Crystal record: CaHg2Bi2 (P-3m1)

CaHg2Bi2 was modelled from CaMg2Bi2 (P-3m1) by replacing Mg by Hg.

Method
The geometry is from PBEsol (GPAW, 550 eV cutoff) under symmetry constraints. Values from the machine-learned potential PET-OMAD-S follow a separate relaxation.

Computing times, on virtual CPUs of a shared server
Method | k-points | One run
PBEsol (GPAW) | 9×9×5 | 3.5 min on 2 CPUs
PET-OMAD-S | n/a | under 1 s on 1 CPU
One run is the wall time to compute the 5-atom cell from scratch, at fixed geometry with those k-points, plus any analysis of its bands, orbitals and charges, which differs between methods.

An atom moved by 1.2 Å as the cell relaxed, so its bonds may not be those that it was built with. A machine-learned potential finds that this structure, once disturbed, distorts and gains at least 45 meV per atom. The density of states is a broadened average over interpolated bands, and can be 20% or more from the value at the Fermi level itself.

Structure
The crystal is trigonal (P-3m1). Its primitive cell in extended XYZ format, in Å:
5
Lattice="4.9193 0 0 -2.4597 4.2603 0 0 0 7.1206" pbc="T T T"
Hg 2.46 1.42 1.448
Hg 0 2.84 5.672
Ca 0 0 0
Bi 0 2.84 2.259
Bi 2.46 1.42 4.861

Properties
Formation energy (eV/atom): PBEsol gives −0.300, PET-OMAD-S gives −0.310
Volume per atom (Å³): PBEsol gives 29.85, PET-OMAD-S gives 29.49
Density of states at E_F (states/eV per atom): PBEsol gives 0.32

It has no band gap in PBEsol.

Stability
At 0 K, PET-OMAD-S finds almost no stiffness against one strain.